Relaxed structures: Mn3Fe3PtNi

In Mn3Fe3PtNi, every Ni atom was replaced by Co or Pd. Each began in the structure of Mn3Fe3PtNi, and the atoms and the lattice relaxed within its symmetry.

Mn3Fe3PtNi (P4mm), spin-polarized, relaxed in N12 (VASP) (doubtful):
{"group": "P4mm", "cell": {"a": 3.54, "c": 7.106}, "sites": [["Fe", "1b", 0.5, 0.5, 0.5063], ["Fe", "2c", 0, 0.5, 0.2383], ["Mn", "1b", 0.5, 0.5, 0.9855], ["Mn", "2c", 0, 0.5, 0.7642], ["Ni", "1a", 0, 0, 0.999], ["Pt", "1a", 0, 0, 0.5044]]}

Mn3Fe3PtPd (P4mm), held on the lattice of Mn3Fe3PtNi, spin-polarized, relaxed in r2SCAN (VASP):
{"group": "P4mm", "cell": {"a": 3.79, "c": 7.443}, "sites": [["Fe", "1b", 0.5, 0.5, 0.4863], ["Fe", "2c", 0, 0.5, 0.2559], ["Mn", "1b", 0.5, 0.5, 0.0132], ["Mn", "2c", 0, 0.5, 0.7442], ["Pd", "1a", 0, 0, 0.0029], ["Pt", "1a", 0, 0, 0.4975]]}

Mn3Fe3PtPd (P4mm), held on the lattice of Mn3Fe3PtNi, spin-polarized, relaxed in PBEsol (VASP):
{"group": "P4mm", "cell": {"a": 3.542, "c": 7.084}, "sites": [["Fe", "1b", 0.5, 0.5, 0.5078], ["Fe", "2c", 0, 0.5, 0.2485], ["Mn", "1b", 0.5, 0.5, 0.981], ["Mn", "2c", 0, 0.5, 0.7548], ["Pd", "1a", 0, 0, 0.0003], ["Pt", "1a", 0, 0, 0.5042]]}

Mn3Fe3PtPd (P4mm), held on the lattice of Mn3Fe3PtNi, spin-polarized, relaxed in N12 (VASP) (doubtful):
{"group": "P4mm", "cell": {"a": 3.54, "c": 7.106}, "sites": [["Fe", "1b", 0.5, 0.5, 0.4979], ["Fe", "2c", 0, 0.5, 0.2516], ["Mn", "1b", 0.5, 0.5, 0.9888], ["Mn", "2c", 0, 0.5, 0.7524], ["Pd", "1a", 0, 0, 0.9994], ["Pt", "1a", 0, 0, 0.5059]]}
